Relaxed structures: Se

The amount of Sb in Se was varied, by putting it in place of one Se atom in cells of 27, 18 and 9 atoms. In each cell the atoms and the lattice relaxed.

Sb substituting for Se in Se (P3221), 11.1% Sb, relaxed in PBE+D3(BJ) (VASP):
9
Lattice="4.1033 0.0179 5.2078 -1.9765 3.5593 5.1617 -1.9375 -3.4593 5.1066" pbc="T T T"
Sb -0.57 1.077 1.731
Se 1.132 0.027 3.464
Se -0.54 -0.852 5.222
Se -0.425 0.925 6.904
Se 1.318 0.089 8.398
Se -2.927 0.093 8.611
Se -0.432 -0.838 10.363
Se 1.615 2.592 10.372
Se -0.39 0.917 12
